Relaxed structures: GeSbSe

Sheets with different numbers of (100) layers were taken from layered GeSbSe, stacked as in the bulk. Indices refer to the conventional cell of the ordered crystal (C2/m). Each sheet stands free in vacuum, and its atoms and in-plane lattice relaxed.

A sheet of GeSbSe (C2/m), 1 layer, relaxed in HSE06+D3 (VASP):
6
Lattice="7.1493 0 0 0 4.1305 0 0 0 16.3261" pbc="T T F"
Se 4.243 0 6.478
Sb 0.601 2.065 6.885
Ge 2.139 0 7.596
Ge 5.01 0 8.73
Sb 6.548 2.065 9.441
Se 2.906 0 9.848

A sheet of GeSbSe (C2/m), 1 layer, relaxed in rev-vdW-DF2 (VASP):
6
Lattice="7.0075 0 0 0 4.1787 0 0 0 16.3261" pbc="T T F"
Se 4.253 0 6.476
Sb 0.503 2.089 6.827
Ge 2.076 0 7.531
Ge 4.932 0 8.795
Sb 6.505 2.089 9.499
Se 2.755 0 9.85

A sheet of GeSbSe (C2/m), 1 layer, relaxed in r2SCAN+D3(BJ) (VASP):
6
Lattice="7.1058 0 0 0 4.1346 0 0 0 16.3261" pbc="T T F"
Se 4.239 0 6.478
Sb 0.581 2.067 6.869
Ge 2.122 0 7.582
Ge 4.983 0 8.744
Sb 6.525 2.067 9.457
Se 2.867 0 9.848

A sheet of GeSbSe (C2/m), 2 layers, relaxed in HSE06+D3 (VASP):
12
Lattice="7.1013 0 0 0 4.1319 0 0 0 22.0685" pbc="T T F"
Se 4.158 0 6.464
Sb 0.487 2.066 6.817
Ge 2.025 0 7.519
Ge 4.91 0 8.725
Sb 6.459 2.066 9.42
Se 2.771 0 9.787
Se 4.368 2.066 12.281
Sb 0.68 0 12.648
Ge 2.229 2.066 13.344
Ge 5.114 2.066 14.55
Sb 6.652 0 15.252
Se 2.981 2.066 15.605

A sheet of GeSbSe (C2/m), 2 layers, relaxed in rev-vdW-DF2 (VASP):
12
Lattice="6.9999 0 0 0 4.1873 0 0 0 22.0685" pbc="T T F"
Se 4.245 0 6.512
Sb 0.484 2.094 6.809
Ge 2.046 0 7.514
Ge 4.936 0 8.831
Sb 6.514 2.094 9.521
Se 2.734 0 9.855
Se 4.303 2.094 12.214
Sb 0.522 0 12.547
Ge 2.101 2.094 13.237
Ge 4.991 2.094 14.554
Sb 6.553 0 15.26
Se 2.792 2.094 15.556

A sheet of GeSbSe (C2/m), 2 layers, relaxed in r2SCAN+D3(BJ) (VASP):
12
Lattice="7.0708 0 0 0 4.1377 0 0 0 22.0685" pbc="T T F"
Se 4.179 0 6.476
Sb 0.496 2.069 6.806
Ge 2.034 0 7.516
Ge 4.912 0 8.749
Sb 6.468 2.069 9.438
Se 2.763 0 9.802
Se 4.346 2.069 12.266
Sb 0.64 0 12.63
Ge 2.196 2.069 13.319
Ge 5.074 2.069 14.552
Sb 6.612 0 15.263
Se 2.929 2.069 15.593
